Relaxed structures: HfTi2Zn2Al2

Biaxial strain was applied to HfTi2Zn2Al2 in the (001) plane. Positive strain is tensile. Indices refer to the conventional cell of the ordered crystal (C2/m). The atoms and the rest of the lattice relaxed, so that the only stress is the imposed one.

HfTi2Zn2Al2 (C2/m), relaxed in HSE06:
{"group": "C2/m", "cell": {"a": 8.412, "b": 5.893, "c": 9.552, "beta": 102.67}, "sites": [["Al", "8j", 0.2132, 0.249, 0.8526], ["Hf", "4i", 0.0738, 0.5, 0.3023], ["Ti", "2a", 0, 0, 0], ["Ti", "2b", 0, 0.5, 0], ["Ti", "4i", 0.0763, 0, 0.2981], ["Zn", "8j", 0.1424, 0.2442, 0.5702]]}

HfTi2Zn2Al2 (C2/m), +0.75% biaxial strain in the (001) plane, relaxed in r2SCAN:
{"group": "C2/m", "cell": {"a": 8.429, "b": 5.882, "c": 9.515, "beta": 102.75}, "sites": [["Al", "8j", 0.2131, 0.2491, 0.8517], ["Hf", "4i", 0.0746, 0.5, 0.3063], ["Ti", "2a", 0, 0, 0], ["Ti", "2b", 0, 0.5, 0], ["Ti", "4i", 0.0775, 0, 0.3025], ["Zn", "8j", 0.1425, 0.2434, 0.5701]]}

HfTi2Zn2Al2 (C2/m), +0.75% biaxial strain in the (001) plane, relaxed in PBEsol:
{"group": "C2/m", "cell": {"a": 8.401, "b": 5.811, "c": 9.481, "beta": 102.76}, "sites": [["Al", "8j", 0.2132, 0.2493, 0.8519], ["Hf", "4i", 0.0747, 0.5, 0.3058], ["Ti", "2a", 0, 0, 0], ["Ti", "2b", 0, 0.5, 0], ["Ti", "4i", 0.0771, 0, 0.3019], ["Zn", "8j", 0.1425, 0.2438, 0.5701]]}

HfTi2Zn2Al2 (C2/m), +0.75% biaxial strain in the (001) plane, relaxed in HSE06:
{"group": "C2/m", "cell": {"a": 8.476, "b": 5.938, "c": 9.514, "beta": 102.81}, "sites": [["Al", "8j", 0.2132, 0.2489, 0.8523], ["Hf", "4i", 0.0737, 0.5, 0.3024], ["Ti", "2a", 0, 0, 0], ["Ti", "2b", 0, 0.5, 0], ["Ti", "4i", 0.0762, 0, 0.2982], ["Zn", "8j", 0.1424, 0.2435, 0.5701]]}

HfTi2Zn2Al2 (C2/m), +1.5% biaxial strain in the (001) plane, relaxed in r2SCAN:
{"group": "C2/m", "cell": {"a": 8.492, "b": 5.925, "c": 9.475, "beta": 102.89}, "sites": [["Al", "8j", 0.2131, 0.249, 0.8516], ["Hf", "4i", 0.0744, 0.5, 0.3066], ["Ti", "2a", 0, 0, 0], ["Ti", "2b", 0, 0.5, 0], ["Ti", "4i", 0.0776, 0, 0.3025], ["Zn", "8j", 0.1424, 0.2424, 0.5701]]}

HfTi2Zn2Al2 (C2/m), +1.5% biaxial strain in the (001) plane, relaxed in PBEsol:
{"group": "C2/m", "cell": {"a": 8.463, "b": 5.855, "c": 9.438, "beta": 102.9}, "sites": [["Al", "8j", 0.2132, 0.2493, 0.8518], ["Hf", "4i", 0.0746, 0.5, 0.3062], ["Ti", "2a", 0, 0, 0], ["Ti", "2b", 0, 0.5, 0], ["Ti", "4i", 0.0772, 0, 0.302], ["Zn", "8j", 0.1425, 0.2429, 0.5701]]}

HfTi2Zn2Al2 (C2/m), +1.5% biaxial strain in the (001) plane, relaxed in HSE06:
{"group": "C2/m", "cell": {"a": 8.539, "b": 5.982, "c": 9.481, "beta": 102.94}, "sites": [["Al", "8j", 0.2132, 0.2489, 0.8521], ["Hf", "4i", 0.0736, 0.5, 0.3025], ["Ti", "2a", 0, 0, 0], ["Ti", "2b", 0, 0.5, 0], ["Ti", "4i", 0.0763, 0, 0.2982], ["Zn", "8j", 0.1424, 0.2427, 0.57]]}

HfTi2Zn2Al2 (C2/m), +2.25% biaxial strain in the (001) plane, relaxed in r2SCAN:
{"group": "C2/m", "cell": {"a": 8.555, "b": 5.969, "c": 9.44, "beta": 103.02}, "sites": [["Al", "8j", 0.2131, 0.2489, 0.8514], ["Hf", "4i", 0.0743, 0.5, 0.3068], ["Ti", "2a", 0, 0, 0], ["Ti", "2b", 0, 0.5, 0], ["Ti", "4i", 0.0776, 0, 0.3025], ["Zn", "8j", 0.1424, 0.2414, 0.57]]}

HfTi2Zn2Al2 (C2/m), +2.25% biaxial strain in the (001) plane, relaxed in PBEsol:
{"group": "C2/m", "cell": {"a": 8.526, "b": 5.898, "c": 9.4, "beta": 103.03}, "sites": [["Al", "8j", 0.2132, 0.2493, 0.8516], ["Hf", "4i", 0.0744, 0.5, 0.3065], ["Ti", "2a", 0, 0, 0], ["Ti", "2b", 0, 0.5, 0], ["Ti", "4i", 0.0773, 0, 0.3019], ["Zn", "8j", 0.1424, 0.2419, 0.57]]}

HfTi2Zn2Al2 (C2/m), +2.25% biaxial strain in the (001) plane, relaxed in HSE06:
{"group": "C2/m", "cell": {"a": 8.602, "b": 6.027, "c": 9.449, "beta": 103.07}, "sites": [["Al", "8j", 0.2132, 0.2488, 0.8519], ["Hf", "4i", 0.0735, 0.5, 0.3027], ["Ti", "2a", 0, 0, 0], ["Ti", "2b", 0, 0.5, 0], ["Ti", "4i", 0.0764, 0, 0.2983], ["Zn", "8j", 0.1423, 0.2417, 0.5698]]}

HfTi2Zn2Al2 (C2/m), +2.25% biaxial strain in the (001) plane, other dimensions held, relaxed in r2SCAN:
{"group": "C2/m", "cell": {"a": 8.555, "b": 5.969, "c": 9.57, "beta": 102.89}, "sites": [["Al", "8j", 0.213, 0.2491, 0.8514], ["Hf", "4i", 0.0746, 0.5, 0.3064], ["Ti", "2a", 0, 0, 0], ["Ti", "2b", 0, 0.5, 0], ["Ti", "4i", 0.0774, 0, 0.3024], ["Zn", "8j", 0.1424, 0.243, 0.5699]]}

HfTi2Zn2Al2 (C2/m), +2.25% biaxial strain in the (001) plane, other dimensions held, relaxed in PBEsol:
{"group": "C2/m", "cell": {"a": 8.526, "b": 5.898, "c": 9.538, "beta": 102.88}, "sites": [["Al", "8j", 0.2131, 0.2494, 0.8516], ["Hf", "4i", 0.0748, 0.5, 0.306], ["Ti", "2a", 0, 0, 0], ["Ti", "2b", 0, 0.5, 0], ["Ti", "4i", 0.077, 0, 0.3019], ["Zn", "8j", 0.1424, 0.2435, 0.5699]]}

HfTi2Zn2Al2 (C2/m), +2.25% biaxial strain in the (001) plane, other dimensions held, relaxed in HSE06:
{"group": "C2/m", "cell": {"a": 8.602, "b": 6.027, "c": 9.561, "beta": 102.95}, "sites": [["Al", "8j", 0.2131, 0.2489, 0.852], ["Hf", "4i", 0.0737, 0.5, 0.3022], ["Ti", "2a", 0, 0, 0], ["Ti", "2b", 0, 0.5, 0], ["Ti", "4i", 0.0762, 0, 0.2979], ["Zn", "8j", 0.1423, 0.243, 0.5699]]}
